Crystal record: In2SbGa6Al3P12 (C2)

In2SbGa6Al3P12 was derived from InGa2AlP4 (Amm2; itself made from GaP by substitution) by replacing 33.3% of the In by Sb in an ordered pattern.

Method
VASP relaxed the cell in r2SCAN, with PBE PAW potentials (Al, P, Ga_d, In_d, Sb), a 450 eV cutoff, Gaussian smearing of 0.1 eV. That geometry also served for the hybrid HSEsol (VASP). A copy was also relaxed with PBEsol (VASP).

Computing times, on virtual CPUs of a shared Intel Xeon server
Method | k-points | One run
r2SCAN (VASP) | 4×4×4 | 4.5 min on 16 CPUs
PBEsol (VASP) | 4×4×4 | 3.9 min on 8 CPUs
HSEsol (VASP) | 2×2×2 | 11 min on 16 CPUs
One run is the wall time to compute the 24-atom cell from scratch, at fixed geometry with those k-points, plus any analysis of its bands, orbitals and charges, which differs between methods.

The formation energy's elemental references include orthorhombic P. The density of states is a broadened average over interpolated bands, and can be 20% or more from the value at the Fermi level itself.

Structure
data_In2SbGa6Al3P12
_symmetry_space_group_name_H-M 'C2'
_symmetry_Int_Tables_number 5
_cell_length_a 11.284
_cell_length_b 10.953
_cell_length_c 9.032
_cell_angle_alpha 90
_cell_angle_beta 110.59
_cell_angle_gamma 90
loop_
_atom_site_label
_atom_site_fract_x
_atom_site_fract_y
_atom_site_fract_z
Al1 0 0.6607 0
Al2 0.176 0.1605 0.6576
P1 0.4225 0.2935 0.1544
P2 0.2506 0.2948 0.5036
P3 0.1048 0.2985 0.8017
P4 0.1589 0.0366 0.1616
P5 0 0.5325 0.5
P6 0.1635 0.5311 0.1667
P7 0 0.0386 0.5
Ga1 0.0805 0.9178 0.3308
Ga2 0.2451 0.918 0.0028
Ga3 0.0787 0.413 0.3379
Sb1 0 0.1956 0
In1 0.3349 0.1725 0.3278

Properties
Band gap (eV): r2SCAN gives 0.02, HSEsol gives 0.29, PBEsol gives 0.00
Formation energy (eV/atom): r2SCAN gives −0.405, PBEsol gives −0.286
Volume per atom (Å³): r2SCAN gives 21.77, PBEsol gives 21.57
Density of states within 0.4 eV of E_F (states/eV per atom): PBEsol gives 0.10

Stability
At 0 K, the machine-learned potential PET-OMAD-S finds no imaginary vibration at the zone centre.